Crystal record: TaNb3C2N2 (P3m1)

The starting structure is that of NbN (P-6m2), with 1/2 of the N replaced by C and 1/4 of the Nb replaced by Ta in one ordered arrangement.

Method
r2SCAN: meta-GGA DFT, gave the structure
HSE06: hybrid DFT, relaxed for itself

Computing times, on virtual CPUs of a shared AMD EPYC server
Method | k-points | One run
r2SCAN | 14×14×3 | 62 s on 1 CPU
r2SCAN+SOC | 14×14×3 | 1.9 min on 1 CPU
HSE06 | 11×11×3 | 64 s on 4 CPUs
HSE12+SOC | 11×11×3 | 3.5 min on 16 CPUs
One run is the wall time to compute the 8-atom cell from scratch, at fixed geometry with those k-points, plus any analysis of its bands, orbitals and charges, which differs between methods.

The formation energy's elemental references include diamond-cubic C. The resistivity is only the part that phonons cause in a perfect, ordered crystal, by the Boltzmann equation with harmonic phonons and no thermal expansion. In tests, half of 74 compounds measured 1.1 to 2 times r2SCAN's value, or 1.2 to 2.1 times PBEsol's, in part from their defects. A quarter measured more, carbides often several times as much, and a few about a third less than was computed. Spin-orbit coupling is left out, and can matter with Ta: in tests with Ta, W, Re, Ir and Pt, leaving it out put the resistivity 4 to 36% low. The mean over directions is the inverse of the mean conductivity, and is near a polycrystal's value. HSE06 tends to make a metal's bands too wide and its moments too large, so a GGA is often nearer to measurement.

Structure
The crystal is trigonal (P3m1). Its primitive cell in extended XYZ format, in Å:
8
Lattice="3.0011 0 0 -1.5005 2.599 0 0 0 11.4608" pbc="T T T"
C 1.501 0.866 2.831
C 1.501 0.866 5.777
N 1.501 0.866 11.417
N 1.501 0.866 8.623
Nb 0 0 1.447
Nb 0 0 4.298
Nb 0 0 10.032
Ta 0 0 7.15

Properties
Formation energy (eV/atom): r2SCAN gives −0.821, HSE06 gives −0.774
Volume per atom (Å³): r2SCAN gives 11.17, HSE06 gives 11.00
Resistivity from phonons at 300 K (mean over directions), in μΩ cm: r2SCAN gives 32.4

It has no band gap in r2SCAN, and the states at the Fermi level are mainly Nb d and Ta d. It has none in HSE06 or HSE12+SOC either. The machine-learned potential SevenNet-0 disagrees on the formation energy, giving −0.554 eV/atom.

Stability
At 0 K, r2SCAN finds no imaginary vibration in a supercell of 400 atoms.